Relaxed structures: Ru2CoNiAl4

One point defect at a time was put into Ru2CoNiAl4: Al-on-Co antisite; Co-on-Ru antisite. The perfect cell has 32 atoms. Its lattice was held, and the atoms relaxed.

Ru2CoNiAl4 (R-3m), relaxed in PBE (VASP):
{"group": "R-3m", "cell": {"a": 4.158, "c": 20.351}, "sites": [["Al", "6c", 0, 0, 0.1234], ["Al", "6c", 0, 0, 0.3735], ["Co", "3a", 0, 0, 0], ["Ni", "3b", 0, 0, 0.5], ["Ru", "6c", 0, 0, 0.2487]]}

A neutral Al-on-Co antisite in Ru2CoNiAl4 (R-3m), 32-atom cell, relaxed in PBE (VASP):
{"group": "R-3m", "cell": {"a": 8.315, "c": 20.351}, "sites": [["Al", "3a", 0, 0, 0], ["Al", "6c", 0, 0, 0.1291], ["Al", "6c", 0, 0, 0.375], ["Al", "18h", 0.0036, 0.5018, 0.1239], ["Al", "18h", 0.0141, 0.5071, 0.3751], ["Co", "9e", 0, 0.5, 0], ["Ni", "3b", 0, 0, 0.5], ["Ni", "9d", 0, 0.5, 0.5], ["Ru", "6c", 0, 0, 0.249], ["Ru", "18h", 0.0071, 0.5035, 0.7495]]}

A neutral Co-on-Ru antisite in Ru2CoNiAl4 (R-3m), 32-atom cell, relaxed in PBE (VASP):
{"group": "R3m", "cell": {"a": 8.315, "c": 20.351}, "sites": [["Al", "3a", 0, 0, 0.1229], ["Al", "3a", 0, 0, 0.3738], ["Al", "3a", 0, 0, 0.6276], ["Al", "3a", 0, 0, 0.8749], ["Al", "9b", 0.0008, 0.5004, 0.6267], ["Al", "9b", 0.0028, 0.5014, 0.374], ["Al", "9b", 0.1673, 0.3345, 0.2099], ["Al", "9b", 0.1691, 0.3382, 0.4563], ["Co", "3a", 0, 0, 0.7502], ["Co", "3a", 0, 0, 0.9999], ["Co", "9b", 0.1676, 0.3351, 0.3338], ["Ni", "3a", 0, 0, 0.4999], ["Ni", "9b", 0.0016, 0.5008, 0.4996], ["Ru", "3a", 0, 0, 0.2487], ["Ru", "9b", 0.1667, 0.3335, 0.0848], ["Ru", "9b", 0.1668, 0.3336, 0.5821]]}
